Crystal record: Au4Li2Pd (Immm)

This crystal was built from Au4Ag3 (Immm) by replacing Ag by Li, then replacing 33.3% of the Li by Pd in an ordered pattern.

How was it computed?
r2SCAN: meta-GGA DFT (our DFT code), gave the structure
HSE06: hybrid DFT (our DFT code), relaxed for itself
PBEsol: plane-wave DFT (our DFT code), relaxed for itself
PET-MAD-S 1.6: machine-learned potential, relaxed for itself

Computing times, on virtual CPUs of a shared AMD EPYC server
Method | k-points | One run
r2SCAN (our DFT code) | 13×13×13 | 1.9 min on 2 CPUs
PBEsol (our DFT code) | 13×13×13 | 2 min on 1 CPU
v2-sregTM (VASP) | 13×13×13 | not given
r2SCAN+SOC (our DFT code) | 13×13×13 | 81 s on 16 CPUs
HSE06 (our DFT code) | 11×11×11 | 50 s on 16 CPUs
PET-MAD-S 1.6 | n/a | under 1 s on 1 CPU
One run is the wall time to compute the 7-atom cell from scratch, at fixed geometry with those k-points, plus any analysis of its bands, orbitals and charges, which differs between methods.

HSE06 tends to make a metal's bands too wide and its moments too large, so a GGA is often nearer to measurement. The density of states is a broadened average over interpolated bands, and can be 20% or more from the value at the Fermi level itself.

Where are the atoms?
Orthorhombic, Immm (No. 71), with a = 2.809 Å, b = 3.987 Å, c = 19.948 Å
Pd 2a (0, 0, 0)
Li 4i (0, 0, 0.1414)
Au 4i (0, 0, 0.2890), 4i (0, 0, 0.4280)

What does the calculation predict?
Property | Method and value
Formation energy (eV/atom) | r2SCAN gives −0.378, HSE06 gives −0.377, PBEsol gives −0.352, PET-MAD-S 1.6 gives −0.365
Volume per atom (Å³) | r2SCAN gives 15.96, HSE06 gives 16.06, PBEsol gives 15.54, PET-MAD-S 1.6 gives 16.04
Bulk modulus (GPa) | r2SCAN gives 107, PBEsol gives 118, PET-MAD-S 1.6 gives 98
Density of states within 0.4 eV of E_F (states/eV per atom) | r2SCAN gives 0.28, HSE06 gives 0.23, PBEsol gives 0.31
Shear modulus (GPa) | r2SCAN gives 32, PBEsol gives 36, PET-MAD-S 1.6 gives 26
Debye temperature from elasticity (K) | r2SCAN gives 204, PBEsol gives 216, PET-MAD-S 1.6 gives 184

It has no band gap in r2SCAN. It has none in HSE06 either.

What is known of its stability?
At 0 K, PBEsol finds no imaginary vibration at the zone centre. Its r2SCAN energy of mixing from Au4Li3 and Au4Pd3 in the Immm structure is −22 meV/atom.